Crystal record: Sc2InS (R3m)

The starting structure is a calculated one from the Alexandria database (agm005113915).

We optimised the atoms and lattice with plane-wave r2SCAN in our DFT code, keeping the symmetry. We then ran the hybrid HSE06 (our DFT code) on the result. For comparison we relaxed it with PBEsol (our DFT code) and the machine-learned potential MACE-MPA-0.

Computing times, on virtual CPUs of a shared AMD EPYC server
Method | k-points | One run
r2SCAN (our DFT code) | 12×12×12 | 87 s on 1 CPU
r2SCAN (GPAW) | 12×12×12 | not given
PBEsol (our DFT code) | 12×12×12 | 51 s on 1 CPU
r2SCAN+SOC (our DFT code) | 12×12×12 | 79 s on 2 CPUs
HSE06 (our DFT code) | 11×11×11 | 91 s on 8 CPUs
MACE-MPA-0 | n/a | under 1 s on 1 CPU
One run is the wall time to compute the 4-atom cell from scratch, at fixed geometry with those k-points, plus any analysis of its bands, orbitals and charges, which differs between methods.

The formation energy's elemental references include the S8 molecule. The Fermi velocity is from interpolated bands, which at times puts it 10 to 20% too low. HSE06 tends to make a metal's bands too wide and its moments too large, so a GGA is often nearer to measurement. The density of states is a broadened average over interpolated bands, and can be 20% or more from the value at the Fermi level itself.

Property | r2SCAN | HSE06 | PBEsol | MACE-MPA-0
Formation energy (eV/atom) | −1.313 | n/a | −1.238 | −1.135
Volume per atom (Å³) | 20.99 | n/a | 20.31 | 21.13
Bulk modulus (GPa) | n/a | n/a | 81 | 67
Density of states at E_F (states/eV per atom) | 0.51 | 0.38 | 0.54 | n/a
Shear modulus (GPa) | n/a | n/a | 47 | 37
Debye temperature from elasticity (K) | n/a | n/a | 378 | 339
Highest phonon at Γ (cm⁻¹) | n/a | n/a | 368 | 314
Mean Fermi velocity (10⁵ m/s) | 3.7 | 4.8 | 3.6 | n/a

It has no band gap in r2SCAN, and the states at the Fermi level are mainly Sc d. It has none in HSE06 either.

At 0 K, PBEsol finds no imaginary vibration at the zone centre.

The crystal is trigonal (R3m). Its primitive cell in fractional coordinates:
a, b, c = 3.551, 3.551, 7.957 Å; α, β, γ = 90°, 102.89°, 120°
S 0.7932 0.3966 0.1898
Sc 0.9993 0.9996 0.9989
Sc 0.5911 0.7956 0.3867
In 0.1288 0.5644 0.6932